Relaxed structures: HfTiSi2

Films of HfTiSi2 with (100) faces were cut to different thicknesses. Each has the bulk's composition, and bare surfaces. Indices refer to the conventional cell of the ordered crystal (Pmn21). The in-plane lattice was held at the bulk's, and all atoms relaxed.

HfTiSi2 (Pmn21), relaxed in PBEsol:
{"group": "Pmn2_1", "cell": {"a": 3.686, "b": 6.642, "c": 5.098}, "sites": [["Hf", "2a", 0, 0.0747, 0.6274], ["Si", "2a", 0, 0.2204, 0.1427], ["Si", "2a", 0, 0.6922, 0.3571], ["Ti", "2a", 0, 0.5749, 0.8729]]}

The (100) surface of HfTiSi2 (Pmn21), 3.7 Å film, relaxed in PBEsol:
8
Lattice="6.6417 0 0 0 5.0981 0 0 0 14.8431" pbc="T T F"
Si 1.49 0.533 6.354
Si 4.682 2.032 6.368
Hf 0.495 3.142 6.625
Ti 3.802 4.489 6.756
Ti 2.84 1.94 8.087
Hf 6.146 0.593 8.218
Si 5.151 3.082 8.489
Si 1.96 4.581 8.476

The (100) surface of HfTiSi2 (Pmn21), 5.5 Å film, relaxed in PBEsol:
12
Lattice="6.6417 0 0 0 5.0981 0 0 0 16.6862" pbc="T T F"
Si 1.477 0.584 6.383
Si 4.623 1.976 6.394
Hf 0.499 3.127 6.615
Ti 3.815 4.505 6.698
Hf 6.13 0.609 8.343
Ti 2.818 1.955 8.343
Si 5.191 3.222 8.343
Si 1.974 4.418 8.343
Ti 3.815 4.505 9.989
Hf 0.499 3.127 10.071
Si 1.477 0.584 10.303
Si 4.623 1.976 10.293

The (100) surface of HfTiSi2 (Pmn21), 7.4 Å film, relaxed in PBEsol:
16
Lattice="6.6417 0 0 0 5.0981 0 0 0 18.5293" pbc="T T F"
Si 1.518 0.551 6.414
Si 4.658 2.016 6.412
Hf 0.526 3.125 6.637
Ti 3.85 4.525 6.699
Hf 6.158 0.632 8.29
Ti 2.845 1.911 8.294
Si 5.198 3.26 8.365
Si 2.027 4.371 8.369
Si 1.444 0.711 10.164
Si 4.614 1.822 10.161
Hf 0.483 3.181 10.24
Ti 3.797 4.46 10.235
Ti 2.791 1.976 11.83
Hf 6.116 0.576 11.892
Si 5.124 3.1 12.116
Si 1.984 4.565 12.117

The (100) surface of HfTiSi2 (Pmn21), 9.2 Å film, relaxed in PBEsol:
20
Lattice="6.6417 0 0 0 5.0981 0 0 0 20.3724" pbc="T T F"
Si 1.492 0.584 6.408
Si 4.637 1.984 6.419
Hf 0.498 3.151 6.636
Ti 3.824 4.495 6.693
Hf 6.138 0.619 8.303
Ti 2.818 1.94 8.297
Si 5.18 3.245 8.368
Si 2.013 4.398 8.361
Si 1.445 0.741 10.186
Si 4.583 1.789 10.186
Hf 0.488 3.2 10.186
Ti 3.791 4.421 10.186
Si 5.18 3.245 12.005
Si 2.013 4.398 12.011
Hf 6.138 0.619 12.069
Ti 2.818 1.94 12.075
Hf 0.498 3.151 13.737
Ti 3.824 4.495 13.68
Si 1.492 0.584 13.964
Si 4.637 1.984 13.953
